Relaxed structures: PrRu2P2

Films of PrRu2P2 with (100) faces were cut to different thicknesses. Each has the bulk's composition, and bare surfaces. The in-plane lattice was held at the bulk's, and all atoms relaxed.

PrRu2P2 (I4/mmm), spin-polarized, relaxed in PBEsol:
{"group": "I4/mmm", "cell": {"a": 4.027, "c": 9.648}, "sites": [["P", "4e", 0, 0, 0.3742], ["Pr", "2a", 0, 0, 0], ["Ru", "4d", 0, 0.5, 0.25]]}

The (100) surface of PrRu2P2 (I4/mmm), 6.0 Å film, spin-polarized, relaxed in PBEsol:
15
Lattice="9.6482 0 0 0 4.0274 0 0 0 17.0274" pbc="T T F"
Pr 4.824 2.014 6.317
P 1.456 2.014 6.415
P 8.192 2.014 6.415
Ru 2.454 0 6.605
Ru 7.194 0 6.605
Pr 0 0 8.514
P 3.643 0 8.514
P 6.005 0 8.514
Ru 2.519 2.014 8.514
Ru 7.129 2.014 8.514
Ru 2.454 0 10.422
Ru 7.194 0 10.422
P 1.456 2.014 10.613
P 8.192 2.014 10.613
Pr 4.824 2.014 10.71

The (100) surface of PrRu2P2 (I4/mmm), 8.1 Å film, spin-polarized, relaxed in PBEsol:
20
Lattice="9.6482 0 0 0 4.0274 0 0 0 19.0412" pbc="T T F"
Pr 4.824 2.014 6.13
P 1.798 2.014 6.334
P 7.85 2.014 6.334
Ru 2.83 0 6.648
Ru 6.819 0 6.648
Pr 0 0 7.868
Ru 2.599 2.014 8.547
Ru 7.049 2.014 8.547
P 3.687 0 8.746
P 5.961 0 8.746
P 1.137 2.014 10.295
P 8.511 2.014 10.295
Ru 2.225 0 10.494
Ru 7.423 0 10.494
Pr 4.824 2.014 11.173
Ru 1.995 2.014 12.393
Ru 7.654 2.014 12.393
P 3.026 0 12.707
P 6.622 0 12.707
Pr 0 0 12.911
